Computed properties of Rb3SbSe4 (I-42m)

Rb3SbSe4 was modelled from Rb3VSe4 (I-42m; itself made from K3VSe4 by substitution) by replacing V by Sb.

PBE: plane-wave DFT (GPAW), gave the structure
PET-OMat-S: machine-learned potential, relaxed for itself

Computing times, on virtual CPUs of a shared server
Method | k-points | One run
PBE (GPAW) | 5×5×5 | 4.9 min on 2 CPUs
PET-OMat-S | n/a | under 1 s on 1 CPU
One run is the wall time to compute the 8-atom cell from scratch, at fixed geometry with those k-points, plus any analysis of its bands, orbitals and charges, which differs between methods.

A machine-learned potential finds that this structure, once disturbed, distorts and gains at least 65 meV per atom.

Property | Method and value
Band gap (eV) | PBE gives 1.42
Formation energy (eV/atom) | PBE gives −0.776, PET-OMat-S gives −0.770
Volume per atom (Å³) | PBE gives 48.59, PET-OMat-S gives 48.74
Bulk modulus (GPa) | PET-OMat-S gives 12

In PBE the gap is indirect; the valence edge is mainly Se p; the conduction edge is mainly Se p and Sb s.

At 0 K, PET-OMat-S finds a vibration that is very soft or unstable.

The crystal is tetragonal (I-42m). Its primitive cell in POSCAR format:
Rb3SbSe4
1.0
-3.7946 3.7946 6.7495
3.7946 -3.7946 6.7495
3.7946 3.7946 -6.7495
Sb Se Rb
1 4 3
Direct
0 0 0
0.2977 0.912 0
0.912 0.2977 0
0.7023 0.7023 0.6143
0.088 0.088 0.3857
0.5 0.5 0
0.75 0.25 0.5
0.25 0.75 0.5

Rb has 4 Se at 3.38 to 3.59 Å; Sb has 4 Se at 2.51 Å.